Relaxed structures from a DFT study of Sb on Si's site in Si3N4 (P63/m)

They can include metastable forms and reference structures, such as a clean host or a free molecule. Learned potentials proposed many of the starting structures, and made any amorphous part.

A periodic cell (N96SbSi71, charge -4, atomic moments summing to 0.5 μB), relaxed in r2SCAN:
168
Lattice="0 13.1731 0 11.4083 6.5866 0 -3.8028 6.5866 -11.6244" pbc="T T T"
Sb 7.541 13.712 -11.022
Si 1.653 18.195 -10.951
N -2.266 8.544 -10.911
N 3.755 10.922 -10.889
N 1.018 10.97 -10.892
Si -2.257 11.64 -10.902
Si 5.321 11.622 -10.86
Si 2.409 12.006 -10.892
N -2.28 13.425 -10.897
N 1.294 15.088 -10.889
Si -0.242 15.87 -10.898
N -2.702 17.457 -10.891
N 0.02 17.567 -10.905
N 4.803 17.623 -10.889
N 7.64 17.678 -10.911
Si 6.277 18.548 -10.896
Si -1.365 18.623 -10.905
N 1.446 19.944 -10.908
N 5.185 21.73 -10.895
Si 3.589 22.388 -10.897
N 4.928 13.307 -10.821
Si -1.555 8.106 -9.456
Si 4.029 17.065 -9.473
Si 1.386 20.881 -9.452
Si 7.813 23.654 -9.452
N 0.043 8.779 -9.409
Si 0.203 10.494 -9.439
N 6.188 11.125 -9.429
N -1.353 11.22 -9.435
N 2.323 12.945 -9.43
Si -2.408 14.325 -9.447
Si 5.093 14.337 -9.389
Si 2.15 14.676 -9.446
N -1.034 15.379 -9.423
N 3.703 15.366 -9.417
N 2.424 17.776 -9.445
N -1.275 19.544 -9.421
N 6.156 19.558 -9.431
Si 6.01 21.258 -9.439
N 2.801 21.885 -9.44
N 7.601 21.939 -9.43
N 6.363 15.382 -9.307
Si 7.336 15.83 -8.071
Si -1.364 5.428 -7.997
N -2.436 8.557 -8.015
Si 3.585 9.237 -7.994
N 3.773 10.95 -7.993
N 1.013 10.98 -7.971
Si -2.232 11.637 -8.007
Si 5.363 11.632 -7.986
Si 2.403 12.008 -7.984
N -2.392 13.377 -7.984
N 1.341 15.119 -7.972
Si -0.222 15.849 -7.983
N 0.006 17.553 -7.967
N 4.786 17.612 -7.984
N 7.592 17.558 -7.955
Si 1.599 18.225 -8.005
Si 6.213 18.591 -8.007
N 1.425 19.952 -7.98
N 5.174 21.727 -7.978
N 8.615 24.185 -8.002
N 5.106 13.326 -7.944
Si -1.618 8.112 -6.565
Si 7.805 10.506 -6.552
N -1.412 6.386 -6.548
Si 1.37 7.735 -6.54
N 2.779 8.748 -6.534
N -0.012 8.777 -6.529
Si 0.191 10.495 -6.531
N -1.385 11.211 -6.529
N 6.212 11.19 -6.538
N 2.368 12.965 -6.534
Si 5.196 14.328 -6.543
Si 2.213 14.693 -6.537
N 6.602 15.331 -6.516
N -1.034 15.356 -6.537
N 3.803 15.367 -6.53
Si 4.01 17.085 -6.548
N 2.42 17.781 -6.532
N 6.191 19.55 -6.533
Si 8.983 20.91 -6.53
Si 6.012 21.271 -6.534
N 7.601 21.958 -6.535
N -0.006 4.399 -5.107
Si 1.586 5.066 -5.083
Si -1.384 5.444 -5.096
N 1.408 6.795 -5.081
N 5.178 8.553 -5.079
Si 3.593 9.261 -5.089
N 1.004 11.002 -5.078
N 3.782 10.979 -5.104
N 8.611 11.024 -5.114
Si 5.376 11.656 -5.087
Si 2.405 12.025 -5.084
N 5.2 13.378 -5.079
N 1.375 15.151 -5.09
N 8.985 15.164 -5.094
Si 7.39 15.846 -5.09
Si -0.212 15.852 -5.091
N 4.817 17.579 -5.086
N 7.602 17.567 -5.063
Si 9.19 18.251 -5.073
Si 6.22 18.603 -5.084
N 9.014 19.976 -5.068
N 6.201 11.175 -3.662
N 10.019 13.008 -3.669
N -0.996 15.361 -3.666
N 2.434 4.63 -3.636
N 6.195 6.383 -3.633
Si 1.382 7.749 -3.628
Si 6.029 8.114 -3.617
N 0.009 8.8 -3.632
N 2.781 8.77 -3.644
N 7.617 8.804 -3.622
Si 0.209 10.515 -3.615
Si 7.805 10.536 -3.649
N 2.374 12.973 -3.634
Si 5.176 14.318 -3.624
Si 2.162 14.707 -3.605
Si 9.823 14.718 -3.647
N 6.581 15.348 -3.629
N 3.78 15.357 -3.628
Si 4.006 17.074 -3.635
N 10.028 17.784 -3.62
Si 9.014 20.938 -3.591
N 0.004 4.468 -2.257
N 8.563 11.158 -2.268
Si 1.595 5.082 -2.167
Si 6.217 5.428 -2.177
N 1.434 6.815 -2.179
N 5.155 8.521 -2.183
Si 3.599 9.264 -2.188
N 1.021 11.016 -2.165
N 3.825 10.966 -2.221
Si 2.46 12.013 -2.183
Si 10.016 12.071 -2.199
N 5.244 13.354 -2.191
N 1.321 15.18 -2.154
N 8.99 15.164 -2.193
Si 7.397 15.842 -2.179
N 4.831 17.569 -2.199
N 7.6 17.558 -2.168
Si 9.192 18.246 -2.158
N 9.011 19.944 -2.178
Si -0.313 2.777 -2.131
Si 5.451 11.613 -2.148
N 9.821 9.24 -1.042
Si 8.177 10.268 -0.777
N 2.546 12.969 -0.767
N 3.855 15.374 -0.778
Si 4.018 3.916 -0.732
N 2.462 4.644 -0.739
N 6.119 6.346 -0.725
Si 1.397 7.753 -0.715
Si 9.073 7.753 -0.684
Si 5.976 8.083 -0.705
N 7.54 8.673 -0.681
N -0.005 8.779 -0.737
N 2.775 8.799 -0.748
Si 0.215 10.491 -0.709
N 6.287 11.123 -0.745
N 9.967 12.985 -0.738
Si 5.199 14.298 -0.737
Si 2.255 14.713 -0.738
Si 9.814 14.68 -0.728
N 6.609 15.312 -0.734
N 10.011 17.767 -0.688

A periodic cell (N48SbSi35, charge +1), relaxed in HSE06:
84
Lattice="3.8028 -6.5866 5.8122 -7.6055 0 5.8122 -3.8028 -6.5866 -5.8122" pbc="T T T"
N -2.776 -8.767 -2.175
N -2.415 -4.593 -2.182
N -6.238 -6.415 -2.145
Si -4.009 -3.925 -2.092
N -1.105 -11.069 -0.902
Si -3.586 -9.277 -0.732
N -5.157 -8.556 -0.714
N -8.995 -6.804 -0.735
N -1.448 -6.759 -0.737
Si -6.217 -5.452 -0.705
Si -1.584 -5.032 -0.721
N -4.81 -4.439 -0.675
N -1.374 -1.962 -0.737
Sb -0.283 -10.471 0.727
N -7.596 -8.784 0.727
N -2.716 -8.828 0.729
N 0.03 -8.58 0.727
Si -6.006 -8.113 0.732
Si -8.973 -7.741 0.726
Si -1.425 -7.648 0.729
N -6.196 -6.392 0.743
N -2.411 -4.588 0.735
N -3.796 -2.196 0.72
Si -2.203 -1.529 0.725
Si -4.004 -3.91 0.755
Si -2.515 -12.081 2.219
Si -5.417 -11.664 2.165
N -3.832 -10.986 2.174
Si -3.588 -9.277 2.188
N -5.163 -8.557 2.181
N -8.995 -6.803 2.191
N -1.454 -6.761 2.194
Si -6.205 -5.441 2.187
Si 1.374 -5.416 2.166
Si -9.141 -5.085 2.214
Si -1.59 -5.034 2.193
N -7.574 -4.39 2.195
N -4.81 -4.418 2.188
N 0.004 -4.376 2.185
Si -7.375 -2.675 2.181
Si 0.22 -2.662 2.177
N -1.366 -1.961 2.182
N -1.103 -11.077 2.353
Si -7.81 -10.5 3.547
N -6.232 -11.21 3.628
N -2.777 -8.771 3.631
N -0.012 -8.804 3.608
Si -6.001 -8.106 3.636
Si 1.586 -8.129 3.615
Si -8.986 -7.743 3.642
Si -1.386 -7.74 3.629
N -6.196 -6.386 3.638
N 1.351 -6.412 3.59
N -2.427 -4.598 3.639
Si -4.012 -3.908 3.628
N -6.578 -2.166 3.63
N -3.795 -2.203 3.624
Si -2.205 -1.543 3.643
Si -5.168 -1.162 3.626
N -7.599 -8.792 3.66
Si -5.343 -11.677 5.048
Si 1.288 -5.492 5.044
N -3.776 -10.98 5.071
Si -3.575 -9.265 5.086
N -5.161 -8.557 5.086
N -1.399 -6.795 5.082
Si -6.22 -5.407 5.068
Si -1.615 -5.072 5.085
N -7.6 -4.373 5.085
N -4.825 -4.392 5.064
N -0.028 -4.399 5.09
Si -7.386 -2.657 5.082
N -6.12 -11.251 6.537
N -2.774 -8.765 6.538
Si -5.936 -8.026 6.532
Si -1.374 -7.745 6.534
N 1.411 -6.379 6.536
N -6.158 -6.332 6.522
N -2.448 -4.631 6.532
Si -4.019 -3.907 6.507
N -6.583 -2.159 6.537
N -4.827 -4.405 7.948
N -5.163 -8.557 7.981
N -1.393 -6.795 7.985

A periodic cell (N48SbSi35, net moment 1 μB), relaxed in HSE06:
84
Lattice="3.8028 -6.5866 5.8122 -7.6055 0 5.8122 -3.8028 -6.5866 -5.8122" pbc="T T T"
N -2.779 -8.75 -2.173
N -2.376 -4.564 -2.157
N -6.313 -6.44 -2.117
Si -3.995 -3.961 -2.04
N -1.051 -11.207 -1.066
Si -3.585 -9.265 -0.728
N -5.167 -8.561 -0.715
N -9.02 -6.785 -0.734
N -1.435 -6.749 -0.74
Si -6.228 -5.45 -0.696
Si -1.56 -5.025 -0.713
N -1.377 -1.955 -0.74
N -4.804 -4.46 -0.618
Sb -0.432 -10.504 0.729
N -7.603 -8.776 0.711
N -2.761 -8.748 0.728
N 0.025 -8.582 0.729
Si -6.011 -8.109 0.733
Si -8.981 -7.723 0.725
Si -1.402 -7.644 0.729
N -2.392 -4.579 0.746
N -3.794 -2.198 0.733
Si -2.203 -1.517 0.725
N -6.213 -6.394 0.754
Si -3.993 -3.916 0.78
Si -2.486 -12.083 2.244
Si -5.386 -11.647 2.155
N -3.8 -10.975 2.161
Si -3.587 -9.261 2.184
N -5.172 -8.557 2.182
N -9.007 -6.784 2.188
N -1.451 -6.757 2.201
Si -6.217 -5.439 2.192
Si 1.389 -5.422 2.157
Si -9.171 -5.055 2.193
Si -1.571 -5.034 2.198
N -7.58 -4.385 2.195
N -4.806 -4.434 2.202
N 0.02 -4.37 2.187
Si -7.381 -2.671 2.18
Si 0.221 -2.654 2.181
N -1.368 -1.953 2.188
N -1.034 -11.244 2.515
Si -7.791 -10.517 3.498
N -6.192 -11.177 3.603
N -7.607 -8.796 3.637
N -2.78 -8.762 3.631
N -0.023 -8.832 3.63
Si -6.011 -8.112 3.638
Si 1.568 -8.146 3.606
Si -8.982 -7.732 3.638
Si -1.375 -7.744 3.629
N -6.205 -6.388 3.64
N 1.29 -6.442 3.562
N -2.411 -4.587 3.64
Si -4.004 -3.915 3.626
N -6.579 -2.157 3.628
N -3.807 -2.212 3.621
Si -2.221 -1.547 3.65
Si -5.168 -1.147 3.629
Si 1.317 -5.495 5.013
Si -5.373 -11.646 5.069
N -3.782 -10.973 5.078
Si -3.58 -9.261 5.085
N -5.161 -8.55 5.084
N -1.396 -6.793 5.083
Si -6.209 -5.412 5.072
Si -1.589 -5.065 5.082
N -7.578 -4.364 5.096
N -4.81 -4.405 5.051
N -0.004 -4.392 5.085
Si -7.387 -2.647 5.081
N -6.167 -11.207 6.537
N -2.774 -8.758 6.538
Si -5.966 -8.045 6.531
Si -1.37 -7.743 6.536
N 1.406 -6.374 6.534
N -6.147 -6.337 6.515
N -2.424 -4.612 6.521
Si -4.004 -3.904 6.481
N -6.59 -2.144 6.538
N -4.812 -4.412 7.894
N -5.164 -8.556 7.978
N -1.392 -6.785 7.982

A periodic cell (N48SbSi35, charge -1), relaxed in HSE06:
84
Lattice="3.8028 -6.5866 5.8122 -7.6055 0 5.8122 -3.8028 -6.5866 -5.8122" pbc="T T T"
N -2.793 -8.75 -2.177
N -2.38 -4.579 -2.21
N -6.309 -6.41 -2.143
N -1.078 -11.174 -0.8
Si -3.601 -9.231 -0.715
N -5.192 -8.535 -0.729
N -8.994 -6.765 -0.722
N -1.458 -6.768 -0.733
Si -6.175 -5.431 -0.72
Si -1.588 -5.058 -0.735
N -4.757 -4.453 -0.737
N -1.376 -1.927 -0.728
Sb -0.144 -12.165 0.721
N -7.604 -8.768 0.722
N -2.819 -8.724 0.724
N 0.005 -8.686 0.734
Si -6.015 -8.093 0.734
Si -1.333 -7.769 0.726
Si -8.969 -7.723 0.734
N -6.184 -6.369 0.738
N -2.398 -4.569 0.722
Si -3.992 -3.913 0.711
N -3.819 -2.192 0.724
Si -2.241 -1.522 0.72
Si -2.555 -12.019 2.237
Si -5.443 -11.63 2.189
N -3.866 -10.938 2.189
Si -3.602 -9.223 2.169
N -5.197 -8.541 2.189
N -8.991 -6.772 2.193
N -1.466 -6.769 2.179
Si -6.172 -5.429 2.193
Si 1.385 -5.43 2.161
Si -1.592 -5.062 2.177
Si -9.066 -5.019 2.195
N -4.779 -4.419 2.168
N 0 -4.378 2.18
N -7.504 -4.35 2.217
Si 0.213 -2.669 2.181
Si -7.382 -2.626 2.184
N -1.373 -1.929 2.173
N -1.063 -11.186 2.257
Si -0.199 -10.528 3.576
N -7.62 -8.787 3.64
N -0.021 -8.811 3.641
N -2.779 -8.744 3.618
Si 1.562 -8.126 3.601
Si -1.372 -7.73 3.606
N -6.185 -6.377 3.64
N 1.277 -6.417 3.589
N -2.435 -4.588 3.629
Si -4.014 -3.898 3.627
N -3.816 -2.191 3.613
N -6.584 -2.132 3.647
Si -2.232 -1.522 3.637
Si -5.176 -1.129 3.638
N -6.221 -11.191 3.67
Si -7.831 -10.506 3.692
Si -6.026 -8.112 3.658
Si -8.986 -7.731 3.653
Si 1.243 -5.442 5.02
Si -5.269 -11.599 5.078
N -3.704 -10.937 5.058
Si -3.578 -9.215 5.079
N -5.159 -8.544 5.085
N -1.417 -6.776 5.076
Si -6.214 -5.419 5.092
Si -1.636 -5.054 5.085
N -7.601 -4.374 5.084
N -4.827 -4.374 5.074
N -0.064 -4.356 5.077
Si -7.395 -2.66 5.088
N -6.001 -11.138 6.543
N -2.773 -8.73 6.539
Si -6.079 -8.123 6.537
Si -1.38 -7.716 6.533
N 1.269 -6.37 6.538
N -6.113 -6.34 6.527
N -2.467 -4.617 6.542
N -6.565 -2.181 6.543
Si -4.042 -3.896 6.551
N -5.156 -8.532 7.993
N -1.415 -6.768 7.993
N -4.819 -4.398 8.014

A periodic cell (N48SbSi35, charge -2, net moment 1 μB), relaxed in HSE06:
84
Lattice="3.8028 -6.5866 5.8122 -7.6055 0 5.8122 -3.8028 -6.5866 -5.8122" pbc="T T T"
N -2.797 -8.732 -2.186
N -6.285 -6.411 -2.16
N -2.395 -4.582 -2.208
N -1.143 -11.052 -0.782
Si -3.586 -9.247 -0.721
N -5.184 -8.543 -0.736
N -8.93 -6.787 -0.726
N -1.453 -6.767 -0.735
Si -6.179 -5.433 -0.734
Si -1.595 -5.056 -0.742
N -4.765 -4.448 -0.74
N -1.389 -1.957 -0.727
Sb -0.062 -12.356 0.746
N -7.582 -8.787 0.717
N -2.824 -8.715 0.723
N 0.016 -8.662 0.738
Si -5.999 -8.098 0.73
Si -1.333 -7.77 0.725
Si -8.936 -7.734 0.735
N -6.172 -6.373 0.732
N -2.403 -4.58 0.722
Si -3.997 -3.92 0.704
N -3.825 -2.199 0.723
Si -2.248 -1.522 0.717
Si -2.526 -11.995 2.223
Si -5.452 -11.642 2.195
N -1.123 -11.074 2.233
N -3.881 -10.951 2.182
Si -3.593 -9.242 2.168
N -5.187 -8.544 2.188
N -8.907 -6.79 2.195
N -1.467 -6.769 2.181
Si -6.184 -5.434 2.19
Si 1.396 -5.424 2.172
Si -1.588 -5.062 2.177
Si -9.095 -5.042 2.192
N -7.518 -4.361 2.227
N -4.785 -4.422 2.166
N 0.004 -4.376 2.18
Si 0.216 -2.662 2.177
Si -7.386 -2.642 2.189
N -1.389 -1.968 2.165
Si -0.225 -10.524 3.547
N -7.608 -8.789 3.641
N -0.02 -8.804 3.647
N -2.787 -8.741 3.622
Si 1.561 -8.122 3.606
Si -1.376 -7.736 3.606
N -6.173 -6.378 3.643
N 1.296 -6.411 3.599
N -2.438 -4.602 3.629
Si -4.013 -3.904 3.622
N -3.807 -2.2 3.605
N -6.58 -2.141 3.649
Si -2.223 -1.523 3.629
Si -5.167 -1.14 3.637
N -6.237 -11.202 3.666
Si -7.854 -10.507 3.724
Si -6.021 -8.116 3.657
Si -8.97 -7.736 3.653
N -3.72 -10.951 5.046
Si 1.281 -5.413 5.03
Si -5.3 -11.623 5.078
Si -3.582 -9.233 5.077
N -5.155 -8.542 5.087
N -1.429 -6.787 5.078
Si -6.212 -5.418 5.094
Si -1.636 -5.065 5.086
N -7.602 -4.375 5.088
N -4.825 -4.373 5.071
N -0.075 -4.365 5.078
Si -7.395 -2.657 5.091
N -5.991 -11.156 6.543
N -2.778 -8.747 6.541
Si -6.071 -8.115 6.54
Si -1.387 -7.727 6.533
N 1.271 -6.374 6.537
N -6.097 -6.332 6.532
N -2.472 -4.639 6.541
N -6.549 -2.184 6.541
Si -4.037 -3.907 6.553
N -5.152 -8.53 7.998
N -1.424 -6.782 7.993
N -4.816 -4.39 8.013

A periodic cell (N48SbSi35, charge -3), relaxed in HSE06:
84
Lattice="3.8028 -6.5866 5.8122 -7.6055 0 5.8122 -3.8028 -6.5866 -5.8122" pbc="T T T"
N -2.828 -8.589 -2.259
N -2.398 -4.593 -2.207
N -6.292 -6.436 -2.133
N -1.597 -10.543 -1.014
Si -3.268 -9.453 -0.773
N -4.781 -4.445 -0.75
N -5.101 -8.612 -0.739
N -8.996 -6.772 -0.725
N -1.431 -6.757 -0.726
Si -6.195 -5.443 -0.726
Si -1.596 -5.056 -0.735
N -1.388 -1.959 -0.706
N -7.559 -8.766 0.689
N -2.79 -8.72 0.744
N 0.037 -8.649 0.733
Si -5.936 -8.123 0.682
Si -1.32 -7.768 0.735
Si -8.924 -7.72 0.738
N -6.15 -6.382 0.73
N -2.408 -4.587 0.729
Si -4.006 -3.929 0.699
N -3.846 -2.213 0.718
Si -2.271 -1.54 0.743
Sb -0.107 -12.432 0.809
Si -2.562 -12.029 2.249
Si -5.498 -11.635 2.218
N -1.123 -11.131 2.22
N -3.907 -10.962 2.225
Si -3.59 -9.252 2.153
N -5.171 -8.537 2.185
N -8.825 -6.76 2.181
N -1.443 -6.761 2.196
Si -6.189 -5.44 2.187
Si 1.419 -5.392 2.203
Si -9.102 -5.04 2.178
Si -1.576 -5.049 2.193
N -7.522 -4.361 2.225
N -4.793 -4.42 2.161
N 0.015 -4.355 2.206
Si -7.385 -2.648 2.19
Si 0.213 -2.624 2.166
N -1.424 -2.025 2.168
Si -0.227 -10.535 3.535
N -2.777 -8.772 3.617
N -0.013 -8.805 3.635
N -7.589 -8.718 3.607
Si -6.001 -8.09 3.642
Si 1.576 -8.117 3.617
Si -8.965 -7.684 3.629
Si -1.382 -7.746 3.613
N 1.408 -6.399 3.628
N -2.45 -4.619 3.636
Si -4.013 -3.898 3.614
N -3.803 -2.194 3.61
N -6.581 -2.147 3.648
Si -5.168 -1.141 3.644
N -6.326 -11.184 3.688
Si -7.937 -10.394 3.7
N -6.145 -6.357 3.653
Si -2.177 -1.563 3.675
Si -5.356 -11.601 5.088
N -3.751 -10.962 5.058
Si -3.584 -9.243 5.076
N -5.144 -8.525 5.082
N -1.473 -6.814 5.081
Si -6.204 -5.408 5.106
Si 1.392 -5.406 5.083
Si -1.647 -5.084 5.103
N -0.091 -4.471 5.133
N -7.604 -4.375 5.094
N -4.829 -4.358 5.06
Si -7.391 -2.661 5.092
N -2.782 -8.76 6.542
Si -6.055 -8.095 6.542
Si -1.397 -7.729 6.54
Si -4.033 -3.88 6.53
N -6.532 -2.193 6.522
N -6.039 -11.169 6.555
N 1.211 -6.41 6.594
N -6.081 -6.312 6.554
N -2.496 -4.653 6.55
N -5.148 -8.536 8
N -1.458 -6.78 8.004
N -4.814 -4.343 7.976

A periodic cell (N48SbSi35, charge -4, net moment 1 μB), relaxed in HSE06:
84
Lattice="3.8028 -6.5866 5.8122 -7.6055 0 5.8122 -3.8028 -6.5866 -5.8122" pbc="T T T"
N -2.829 -8.578 -2.265
N -2.422 -4.58 -2.209
N -6.252 -6.44 -2.138
N -1.589 -10.501 -1.03
Si -3.224 -9.47 -0.778
N -8.879 -6.772 -0.765
N -5.106 -8.622 -0.734
N -1.438 -6.75 -0.729
Si -6.183 -5.438 -0.736
Si -1.608 -5.049 -0.745
N -4.771 -4.443 -0.71
N -1.395 -1.969 -0.696
Sb -0.06 -12.602 0.601
N -7.57 -8.75 0.695
N -2.792 -8.709 0.74
N 0.039 -8.629 0.728
Si -5.939 -8.122 0.682
Si -1.324 -7.763 0.736
Si -8.955 -7.698 0.718
N -6.151 -6.376 0.731
N -2.401 -4.587 0.736
Si -4.004 -3.937 0.722
N -3.849 -2.225 0.735
Si -2.281 -1.533 0.759
Si -2.517 -12.006 2.249
Si -5.496 -11.633 2.208
N -3.917 -10.973 2.218
Si -3.569 -9.273 2.157
N -5.162 -8.537 2.183
N -1.44 -6.755 2.195
N -8.856 -6.744 2.175
Si -6.207 -5.435 2.183
Si 1.432 -5.387 2.215
Si -9.148 -5.024 2.163
Si -1.565 -5.047 2.196
N -7.548 -4.355 2.212
N -4.797 -4.428 2.179
N 0.024 -4.359 2.211
Si -7.387 -2.641 2.191
Si 0.22 -2.631 2.164
N -1.417 -2.038 2.169
N -1.258 -10.942 2.332
Si -0.265 -10.5 3.557
N -7.585 -8.698 3.595
N -2.803 -8.721 3.628
Si -5.991 -8.083 3.636
Si 1.576 -8.099 3.629
Si -8.968 -7.671 3.621
Si -1.387 -7.731 3.62
N 1.424 -6.384 3.635
N -2.435 -4.619 3.64
Si -4.002 -3.906 3.621
N -3.789 -2.207 3.597
Si -5.146 -1.148 3.63
N -6.313 -11.168 3.678
Si -7.921 -10.377 3.693
N -0.01 -8.771 3.667
N -6.154 -6.35 3.653
N -6.573 -2.15 3.651
Si -2.164 -1.561 3.678
N -3.74 -10.95 5.05
Si -5.339 -11.612 5.07
Si -3.583 -9.231 5.077
N -5.149 -8.517 5.088
N -1.477 -6.802 5.086
Si -6.206 -5.402 5.108
Si 1.472 -5.406 5.125
Si -1.618 -5.07 5.109
N -0.054 -4.479 5.137
N -7.61 -4.375 5.084
N -4.823 -4.362 5.061
Si -7.391 -2.66 5.095
N -6.07 -11.197 6.517
N -2.783 -8.751 6.546
Si -6.055 -8.082 6.546
Si -1.385 -7.721 6.54
N -2.493 -4.639 6.542
Si -4.032 -3.863 6.53
N -6.496 -2.265 6.522
N 1.134 -6.43 6.611
N -6.075 -6.301 6.558
N -5.152 -8.53 8.006
N -1.479 -6.783 8.002
N -4.799 -4.343 7.978

A periodic cell (N48SbSi35, charge -5), relaxed in HSE06:
84
Lattice="3.8028 -6.5866 5.8122 -7.6055 0 5.8122 -3.8028 -6.5866 -5.8122" pbc="T T T"
N -2.821 -8.558 -2.277
N -6.154 -6.43 -2.177
N -2.486 -4.574 -2.231
N -1.576 -10.487 -1.094
Si -3.209 -9.454 -0.782
N -8.894 -6.774 -0.763
Si -6.18 -5.438 -0.766
Si -1.625 -5.041 -0.765
N -5.082 -8.635 -0.744
N -1.426 -6.742 -0.746
N -4.764 -4.453 -0.688
N -1.402 -2.036 -0.72
Sb -0.19 -12.593 0.727
N -7.537 -8.746 0.686
N -2.766 -8.697 0.728
Si -5.866 -8.153 0.713
Si -1.319 -7.751 0.731
Si -8.928 -7.707 0.709
N -6.136 -6.388 0.716
N -2.393 -4.6 0.735
Si -4.005 -3.974 0.742
N -3.857 -2.28 0.748
Si -2.293 -1.582 0.73
N 0.04 -8.624 0.752
Si -2.355 -12.024 2.148
Si -9.174 -5.016 2.15
Si -5.47 -11.645 2.2
N -3.886 -11.075 2.17
Si -3.276 -9.46 2.217
N -5.079 -8.604 2.186
N -8.875 -6.74 2.161
N -1.42 -6.738 2.197
Si -6.212 -5.452 2.173
Si -1.544 -5.035 2.195
N -7.562 -4.363 2.204
N -4.796 -4.449 2.196
N 0.046 -4.354 2.202
Si -7.381 -2.642 2.189
Si 0.236 -2.627 2.154
N -1.409 -2.059 2.151
N -1.605 -10.544 2.554
Si -0.322 -10.395 3.602
N -7.555 -8.687 3.572
Si -5.932 -8.11 3.596
Si 1.595 -8.079 3.633
Si -8.946 -7.672 3.609
Si -1.399 -7.675 3.65
N -6.144 -6.365 3.642
N 1.482 -6.368 3.629
N -2.413 -4.605 3.642
Si -3.988 -3.903 3.622
N -3.775 -2.199 3.601
Si -5.147 -1.151 3.631
N -6.314 -11.191 3.673
Si -7.903 -10.362 3.661
N -0.004 -8.7 3.713
N -2.842 -8.593 3.697
N -6.568 -2.166 3.655
Si -2.137 -1.557 3.668
N -3.747 -10.944 5.049
Si -5.355 -11.614 5.074
Si -3.586 -9.209 5.099
N -5.165 -8.533 5.102
N -1.473 -6.769 5.11
Si -6.198 -5.414 5.094
Si 1.517 -5.402 5.146
Si -1.587 -5.045 5.12
N -0.019 -4.469 5.133
N -7.611 -4.389 5.068
N -4.817 -4.363 5.054
Si -7.384 -2.674 5.095
N -6.122 -11.218 6.514
Si -6.053 -8.08 6.545
Si -1.34 -7.714 6.548
N 1.01 -6.536 6.548
N -2.481 -4.634 6.54
Si -4.011 -3.856 6.514
N -6.473 -2.274 6.512
N -2.77 -8.742 6.559
N -6.064 -6.298 6.554
N -5.15 -8.535 8.005
N -1.504 -6.801 8.014
Si -6.146 -5.379 8.025
N -4.78 -4.334 7.95

A periodic cell (N48SbSi35, net moment 1 μB), relaxed in HSE06:
84
Lattice="3.8028 -6.5866 5.8122 -7.6055 0 5.8122 -3.8028 -6.5866 -5.8122" pbc="T T T"
N -2.797 -8.749 -2.176
N -2.378 -4.585 -2.208
N -6.306 -6.409 -2.143
N -1.078 -11.18 -0.785
Si -3.613 -9.237 -0.722
N -5.196 -8.538 -0.726
N -8.987 -6.771 -0.721
N -1.444 -6.767 -0.729
Si -6.176 -5.431 -0.723
Si -1.585 -5.043 -0.735
N -4.761 -4.441 -0.748
N -1.386 -1.936 -0.734
Sb -0.128 -12.211 0.721
N -7.603 -8.77 0.748
N -2.822 -8.73 0.727
N 0.011 -8.678 0.724
Si -6.017 -8.09 0.735
Si -8.969 -7.726 0.735
Si -1.415 -7.719 0.724
N -6.178 -6.367 0.737
N -2.402 -4.577 0.72
Si -3.996 -3.913 0.705
N -3.819 -2.194 0.696
Si -2.243 -1.523 0.719
Si -2.558 -12.025 2.236
Si -5.443 -11.637 2.189
N -1.063 -11.19 2.241
N -3.867 -10.94 2.188
Si -3.614 -9.233 2.178
N -5.204 -8.544 2.194
N -8.979 -6.781 2.199
N -1.448 -6.769 2.174
Si -6.17 -5.426 2.189
Si 1.385 -5.413 2.173
Si -9.067 -5.027 2.193
Si -1.59 -5.047 2.177
N -7.508 -4.352 2.216
N -4.781 -4.413 2.165
N -0.001 -4.372 2.18
Si 0.209 -2.661 2.176
Si -7.369 -2.635 2.186
N -1.379 -1.935 2.172
N -0.022 -8.812 3.534
Si -0.199 -10.545 3.563
N -2.784 -8.74 3.619
Si 1.568 -8.118 3.603
Si -1.381 -7.731 3.608
N -6.185 -6.372 3.641
N 1.279 -6.414 3.588
N -2.437 -4.599 3.626
Si -4.014 -3.898 3.625
N -3.814 -2.192 3.613
N -6.587 -2.13 3.646
Si -2.233 -1.52 3.637
Si -5.174 -1.131 3.637
N -6.216 -11.192 3.672
Si -7.826 -10.524 3.707
N -7.619 -8.788 3.746
Si -6.022 -8.1 3.658
Si -8.996 -7.734 3.653
Si 1.239 -5.444 5.025
Si -5.271 -11.609 5.082
N -3.709 -10.939 5.06
Si -3.568 -9.225 5.082
N -5.157 -8.539 5.088
N -1.409 -6.783 5.07
Si -6.211 -5.404 5.085
Si -1.638 -5.059 5.084
N -7.6 -4.37 5.086
N -4.824 -4.37 5.077
N -0.067 -4.357 5.078
Si -7.394 -2.654 5.088
N -6.006 -11.138 6.546
N -2.776 -8.727 6.539
Si -5.987 -8.068 6.537
Si -1.378 -7.717 6.533
N 1.265 -6.372 6.538
N -6.118 -6.329 6.531
N -2.467 -4.624 6.542
N -6.564 -2.182 6.542
Si -4.037 -3.896 6.555
N -5.155 -8.531 7.99
N -1.409 -6.772 7.991
N -4.816 -4.388 8.024
